Crystal record: TaTi2Fe3As3 (Amm2)

TaTi2Fe3As3 was built from NbMnAs (P-62m) by replacing Mn by Fe, then replacing Nb by Ti, then replacing 33.3% of the Ti by Ta in an ordered pattern.

The geometry is from PBEsol (our DFT code, 420 eV cutoff) under symmetry constraints. Values from the hybrid HSE06 (our DFT code) and the machine-learned potential PET-OMat-S follow a separate relaxation.

Computing times, on virtual CPUs of a shared AMD EPYC server
Method | k-points | One run
PBEsol (our DFT code) | 6×6×8 | 63 s on 1 CPU
MGGAC (VASP) | 6×6×8 | not given
r2SCAN (VASP) | 6×6×8 | not given
HSE06 (our DFT code) | 6×6×8 | 1.8 min on 6 CPUs
HSE06 (VASP) | 6×6×8 | not given
PET-OMat-S | n/a | under 1 s on 1 CPU
PBEsol+DMFT (w2dynamics) | 10×6×6 | not given
One run is the wall time to compute the 9-atom cell from scratch, at fixed geometry with those k-points, plus any analysis of its bands, orbitals and charges, which differs between methods. HSE06 (VASP) takes its exact exchange from every second k-point along each axis. DMFT's k-points and times are for primitive cells, which can have fewer atoms, and one run covers its bands and all the iterations of its loop.

The properties listed below are for a state with no moment on Fe. HSE06 tends to make a metal's bands too wide and its moments too large, so a GGA is often nearer to measurement. The density of states is a broadened average over interpolated bands, and can be 20% or more from the value at the Fermi level itself.

The crystal is orthorhombic (Amm2). Its primitive cell in JSON:
{"lattice_angstrom": [[6.0976, 0.0, 0.0], [-3.0488, 5.2787, 0.0], [0.0, 0.0, 3.6998]], "species": ["Fe", "Fe", "Fe", "As", "As", "As", "Ta", "Ti", "Ti"], "fractional": [[0.756, 0.0, 0.5], [0.2436, 0.2395, 0.5], [0.0041, 0.7605, 0.5], [0.9934, 0.0, 0.0], [0.3325, 0.6592, 0.5], [0.6733, 0.3408, 0.5], [0.4171, 0.0, 0.0], [0.5795, 0.5789, 0.0], [0.0006, 0.4211, 0.0]]}

Formation energy (eV/atom): PBEsol gives −0.663, HSE06 gives −0.213, PET-OMat-S gives −0.543
Volume per atom (Å³): PBEsol gives 13.23, HSE06 gives 13.21, PET-OMat-S gives 13.75
Bulk modulus (GPa): PET-OMat-S gives 163
Density of states within 0.4 eV of E_F (states/eV per atom): PBEsol gives 0.84, HSE06 gives 0.33

It has no band gap in PBEsol, and the states at the Fermi level are mainly Fe d and Ti d. It has none in HSE06 either. Dynamical mean-field theory (PBEsol+DMFT in w2dynamics; U = 6.6 eV and J = 0.82 eV on Fe d; U = 3.7 eV and J = 0.57 eV on Ti d; a static U of 2 eV on As p) describes the paramagnet at 600 K. Such results depend on U and J, and some true Mott insulators stay metals. The paramagnet is a Fermi liquid. It has a mass enhancement of 1.5 and no large unscreened d moment.

At 0 K, PET-OMat-S finds no imaginary vibration in a supercell of 72 atoms. Its PBEsol energy of mixing from TiFeAs and TaFeAs in the P-62m structure is −10 meV/atom.